Relaxed structures: Nb2C

In Nb2C, one Nb atom in 18 was replaced by Fe, Ru or Au. All runs used one cell of 27 atoms, in which the atoms and the lattice relaxed.

Nb2C (P-3m1), relaxed in HISS:
{"group": "P-3m1", "cell": {"a": 3.105, "c": 4.953}, "sites": [["C", "1a", 0, 0, 0], ["Nb", "2d", "1/3", "2/3", 0.25]]}

Fe substituting for Nb in Nb2C (P-3m1), 1 in 18, relaxed in r2SCAN:
{"group": "R3m", "cell": {"a": 9.344, "c": 14.844}, "sites": [["C", "9b", 0.1091, 0.5546, 0.223], ["C", "9b", 0.1101, 0.2202, 0.8897], ["C", "9b", 0.1105, 0.5552, 0.8902], ["Fe", "3a", 0, 0, 0.9545], ["Nb", "3a", 0, 0, 0.3074], ["Nb", "3a", 0, 0, 0.6384], ["Nb", "9b", 0.2207, 0.1104, 0.1378], ["Nb", "9b", 0.2213, 0.1107, 0.8058], ["Nb", "9b", 0.2222, 0.4444, 0.1398], ["Nb", "18c", 0.0009, 0.3298, 0.9735]]}

Fe substituting for Nb in Nb2C (P-3m1), 1 in 18, relaxed in PBEsol:
{"group": "R3m", "cell": {"a": 9.278, "c": 14.731}, "sites": [["C", "9b", 0.1092, 0.5546, 0.223], ["C", "9b", 0.1099, 0.2197, 0.8897], ["C", "9b", 0.1103, 0.5551, 0.8903], ["Fe", "3a", 0, 0, 0.9544], ["Nb", "3a", 0, 0, 0.3074], ["Nb", "3a", 0, 0, 0.6383], ["Nb", "9b", 0.2205, 0.1103, 0.138], ["Nb", "9b", 0.2215, 0.1107, 0.8057], ["Nb", "9b", 0.2219, 0.111, 0.4733], ["Nb", "18c", 0.0008, 0.3297, 0.9733]]}

Fe substituting for Nb in Nb2C (P-3m1), 1 in 18, relaxed in HSE06:
{"group": "R3m", "cell": {"a": 9.295, "c": 14.776}, "sites": [["C", "9b", 0.1095, 0.5547, 0.2227], ["C", "9b", 0.1108, 0.2215, 0.8897], ["C", "9b", 0.111, 0.5555, 0.8902], ["Fe", "3a", 0, 0, 0.9552], ["Nb", "3a", 0, 0, 0.3069], ["Nb", "3a", 0, 0, 0.6377], ["Nb", "9b", 0.221, 0.1105, 0.8061], ["Nb", "9b", 0.2217, 0.1109, 0.1385], ["Nb", "9b", 0.222, 0.444, 0.1399], ["Nb", "18c", 0.0001, 0.3293, 0.9732]]}

Fe substituting for Nb in Nb2C (P-3m1), 1 in 18, relaxed in HISS:
{"group": "R3m", "cell": {"a": 9.278, "c": 14.764}, "sites": [["C", "9b", 0.1096, 0.5548, 0.2228], ["C", "9b", 0.1097, 0.5548, 0.5552], ["C", "9b", 0.111, 0.222, 0.2232], ["Fe", "3a", 0, 0, 0.9593], ["Nb", "3a", 0, 0, 0.3063], ["Nb", "3a", 0, 0, 0.6377], ["Nb", "9b", 0.2208, 0.1104, 0.8064], ["Nb", "9b", 0.2218, 0.4437, 0.14], ["Nb", "9b", 0.2222, 0.4444, 0.8052], ["Nb", "18c", 0.0045, 0.3377, 0.6397]]}

Ru substituting for Nb in Nb2C (P-3m1), 1 in 18, relaxed in r2SCAN:
{"group": "R3m", "cell": {"a": 9.375, "c": 14.831}, "sites": [["C", "9b", 0.1082, 0.5541, 0.5549], ["C", "9b", 0.1091, 0.5546, 0.223], ["C", "9b", 0.111, 0.5555, 0.8895], ["Nb", "3a", 0, 0, 0.3068], ["Nb", "3a", 0, 0, 0.6384], ["Nb", "9b", 0.2198, 0.1099, 0.1375], ["Nb", "9b", 0.2213, 0.1107, 0.806], ["Nb", "9b", 0.2217, 0.1109, 0.473], ["Nb", "18c", 0.0011, 0.331, 0.9731], ["Ru", "3a", 0, 0, 0.9648]]}

Ru substituting for Nb in Nb2C (P-3m1), 1 in 18, relaxed in PBEsol:
{"group": "R3m", "cell": {"a": 9.309, "c": 14.722}, "sites": [["C", "9b", 0.1087, 0.5543, 0.5551], ["C", "9b", 0.1092, 0.5546, 0.2229], ["C", "9b", 0.1109, 0.5554, 0.8895], ["Nb", "3a", 0, 0, 0.3067], ["Nb", "3a", 0, 0, 0.6383], ["Nb", "9b", 0.2196, 0.1098, 0.1376], ["Nb", "9b", 0.2215, 0.1107, 0.806], ["Nb", "9b", 0.2215, 0.1107, 0.4732], ["Nb", "18c", 0.0009, 0.3308, 0.973], ["Ru", "3a", 0, 0, 0.9641]]}

Ru substituting for Nb in Nb2C (P-3m1), 1 in 18, relaxed in HSE06:
{"group": "R3m", "cell": {"a": 9.321, "c": 14.769}, "sites": [["C", "9b", 0.1079, 0.554, 0.555], ["C", "9b", 0.1093, 0.5547, 0.2229], ["C", "9b", 0.1111, 0.2221, 0.2228], ["Nb", "3a", 0, 0, 0.3065], ["Nb", "3a", 0, 0, 0.6379], ["Nb", "9b", 0.2204, 0.1102, 0.1381], ["Nb", "9b", 0.2214, 0.1107, 0.8064], ["Nb", "9b", 0.222, 0.111, 0.4733], ["Nb", "18c", 0.0009, 0.3309, 0.9727], ["Ru", "3a", 0, 0, 0.9637]]}

Ru substituting for Nb in Nb2C (P-3m1), 1 in 18, relaxed in HISS:
{"group": "R3m", "cell": {"a": 9.295, "c": 14.745}, "sites": [["C", "9b", 0.1075, 0.5538, 0.5549], ["C", "9b", 0.1093, 0.5547, 0.2229], ["C", "9b", 0.111, 0.222, 0.2228], ["Nb", "3a", 0, 0, 0.3063], ["Nb", "3a", 0, 0, 0.6379], ["Nb", "9b", 0.2205, 0.1103, 0.1381], ["Nb", "9b", 0.2213, 0.1106, 0.8064], ["Nb", "9b", 0.2221, 0.1111, 0.4733], ["Nb", "18c", 0.0009, 0.3308, 0.9727], ["Ru", "3a", 0, 0, 0.964]]}

Au substituting for Nb in Nb2C (P-3m1), 1 in 18, relaxed in r2SCAN:
{"group": "R3m", "cell": {"a": 9.403, "c": 14.926}, "sites": [["Au", "3a", 0, 0, 0.9868], ["C", "9b", 0.1007, 0.5504, 0.5488], ["C", "9b", 0.109, 0.5545, 0.2222], ["C", "9b", 0.11, 0.555, 0.8907], ["Nb", "3a", 0, 0, 0.3084], ["Nb", "3a", 0, 0, 0.6364], ["Nb", "9b", 0.2158, 0.1079, 0.1392], ["Nb", "9b", 0.2198, 0.1099, 0.8054], ["Nb", "9b", 0.2221, 0.4441, 0.1398], ["Nb", "18c", 0.001, 0.3293, 0.9717]]}

Au substituting for Nb in Nb2C (P-3m1), 1 in 18, relaxed in PBEsol:
{"group": "R3m", "cell": {"a": 9.333, "c": 14.804}, "sites": [["Au", "3a", 0, 0, 0.9846], ["C", "9b", 0.1016, 0.5508, 0.5496], ["C", "9b", 0.1089, 0.5545, 0.2222], ["C", "9b", 0.1101, 0.555, 0.8908], ["Nb", "3a", 0, 0, 0.3084], ["Nb", "3a", 0, 0, 0.6364], ["Nb", "9b", 0.2153, 0.1076, 0.139], ["Nb", "9b", 0.2199, 0.11, 0.8055], ["Nb", "9b", 0.2222, 0.4444, 0.1399], ["Nb", "18c", 0.001, 0.3296, 0.9716]]}

Au substituting for Nb in Nb2C (P-3m1), 1 in 18, relaxed in HSE06:
{"group": "R3m", "cell": {"a": 9.352, "c": 14.86}, "sites": [["Au", "3a", 0, 0, 0.9853], ["C", "9b", 0.1005, 0.5502, 0.5491], ["C", "9b", 0.1092, 0.5546, 0.2221], ["C", "9b", 0.1102, 0.5551, 0.8908], ["Nb", "3a", 0, 0, 0.3081], ["Nb", "3a", 0, 0, 0.6359], ["Nb", "9b", 0.2155, 0.1077, 0.1394], ["Nb", "9b", 0.22, 0.11, 0.8059], ["Nb", "9b", 0.2219, 0.4437, 0.1401], ["Nb", "18c", 0.0007, 0.3293, 0.9714]]}

Au substituting for Nb in Nb2C (P-3m1), 1 in 18, relaxed in HISS:
{"group": "R3m", "cell": {"a": 9.328, "c": 14.835}, "sites": [["Au", "3a", 0, 0, 0.9849], ["C", "9b", 0.1004, 0.5502, 0.5491], ["C", "9b", 0.1093, 0.5546, 0.2222], ["C", "9b", 0.1103, 0.5551, 0.8906], ["Nb", "3a", 0, 0, 0.308], ["Nb", "3a", 0, 0, 0.636], ["Nb", "9b", 0.2158, 0.1079, 0.1393], ["Nb", "9b", 0.2201, 0.11, 0.8061], ["Nb", "9b", 0.2218, 0.4436, 0.14], ["Nb", "18c", 0.0008, 0.3295, 0.9715]]}
